Monoclinic Li3CrH6 from first principles

This crystal was derived from Li3RhH6 (C2/m) by replacing Rh by Cr.

Method
Structure relaxed by r2SCAN in the program VASP. Also run on that structure: the hybrid HSE06 (VASP) and PBEsol+SOC (VASP). Relaxed separately: PBEsol (VASP).

Computing times, on virtual CPUs of a shared Intel Xeon server
Method | k-points | One run
r2SCAN (VASP) | 8×8×8 | 4.9 min on 6 CPUs
PBEsol (VASP) | 8×8×8 | 3.7 min on 1 CPU
PBEsol+SOC (VASP) | 8×8×8 | 3.4 min on 4 CPUs
MS1 (VASP) | 8×8×8 | 13 min on 2 CPUs
HSE06 (VASP) | 8×8×8 | 21 min on 16 CPUs
DD-r2SCANH (VASP) | 5×5×5 | 7.1 min on 16 CPUs
RPA@r2SCAN (VASP) | n/a | 54 min on 16 CPUs
HSE06+BSE (VASP) | 7×7×7 | 78 min on 16 CPUs
One run is the wall time to compute the 10-atom cell from scratch, at fixed geometry with those k-points, plus any analysis of its bands, orbitals and charges, which differs between methods. HSE06 (VASP) takes its exact exchange from every second k-point along each axis. One run of DD-r2SCANH (VASP) leaves out the run for its permittivity. The time of a method with +BSE in its name includes its semilocal bands and screening, but not the run whose gap it borrows. The RPA's time for a cell covers about twenty starts of its program, on the primitive cell and several k-meshes, which count as one run.

Bulk Li3CrH6 was computed with parallel spins. At its relaxed geometry under PBEsol, the lower of two antiparallel starts ends within 15 meV per magnetic atom, so the true order is left open.

Structure
{"space_group": "C2/m (No. 12)", "abc_angstrom": [8.498, 4.9, 4.758], "angles": [90, 123.75, 90], "sites": [["H", "4i", 0.274, 0, 0.144], ["H", "8j", 0.0721, 0.2588, 0.3384], ["Li", "2a", 0, 0, 0], ["Li", "4i", 0.2464, 0, 0.7162], ["Cr", "2d", 0, 0.5, 0.5]]}

Cr has 6 H at 1.70 to 1.72 Å.

Stability
At 0 K, the machine-learned potential PET-OMat-S finds it unstable, with imaginary vibration in a supercell of 80 atoms (down to 203i cm⁻¹). The RPA's numerical error is about 5 meV per atom in a crystal with a clear gap and 15 in one without (40 in a magnetic metal), or at times three times that, so it doesn't resolve smaller differences. Its formation energies count from magnetic elements whose own energies can be 0.1 to 0.2 eV per atom off. In RPA@r2SCAN (VASP), at the r2SCAN geometry, this crystal's formation energy from the elements is −0.256 eV/atom.

Properties
Property | Method and value
Band gap (eV) | r2SCAN gives 2.85, HSE06 gives 3.79, PBEsol gives 1.77, PBEsol+SOC gives 1.80
Formation energy (eV/atom) | r2SCAN gives −0.317, PBEsol gives −0.232
Spin moment per atom (μB) | r2SCAN gives 0.30, HSE06 gives 0.30, PBEsol gives 0.30, PBEsol+SOC gives 0.30
Volume per atom (Å³) | r2SCAN gives 8.24, PBEsol gives 8.04
Harmonic-mean hole mass (m_e) | r2SCAN gives 0.76

In r2SCAN the valence edge is mainly H s and Cr p; the conduction edge is mainly Cr d. Excitons were added by the Bethe-Salpeter equation (HSE06+BSE, in VASP), on r2SCAN bands moved rigidly to the gap of HSE06. In tests, such excitons' binding energies lay 10 to 90% above those of published calculations. The ions are held still. In a polar crystal their screening weakens the real binding, at times severalfold if it is well under 1 eV. In a magnet the binding energy is rough, and excitons that flip a spin are left out. HSE06's gap is often 1 to 3 eV too narrow in a wide-gap crystal, and about 1 eV in a thin film, which puts the excitons too low by as much, and an index up to 15% too high. In HSE06+BSE, the lowest direct exciton's binding energy is 1.74 eV and the lowest bright exciton's energy is 3.16 eV. The binding energy counts from the smallest direct gap, and that exciton is dark or weak.